Relaxed structures: LaBiFe2O6

In LaBiFe2O6, every Fe atom was replaced by Al or Ru. Each began in the structure of LaBiFe2O6, and the atoms and the lattice relaxed within its symmetry.

LaBiAl2O6 (R32), unstable to distortion according to a learned potential, relaxed in PBEsol (GPAW):
{"group": "R32", "cell": {"a": 5.369, "c": 13.02}, "sites": [["Al", "6c", 0, 0, 0.2504], ["Bi", "3b", 0, 0, 0.5], ["La", "3a", 0, 0, 0], ["O", "9d", 0, 0.454, 0], ["O", "9e", 0, 0.5543, 0.5]]}

LaBiAl2O6 (R32), held on the lattice of LaBiFe2O6, relaxed in PBEsol (GPAW):
{"group": "R32", "cell": {"a": 5.48, "c": 13.031}, "sites": [["Al", "6c", 0, 0, 0.2506], ["Bi", "3b", 0, 0, 0.5], ["La", "3a", 0, 0, 0], ["O", "9d", 0, 0.448, 0], ["O", "9e", 0, 0.5595, 0.5]]}
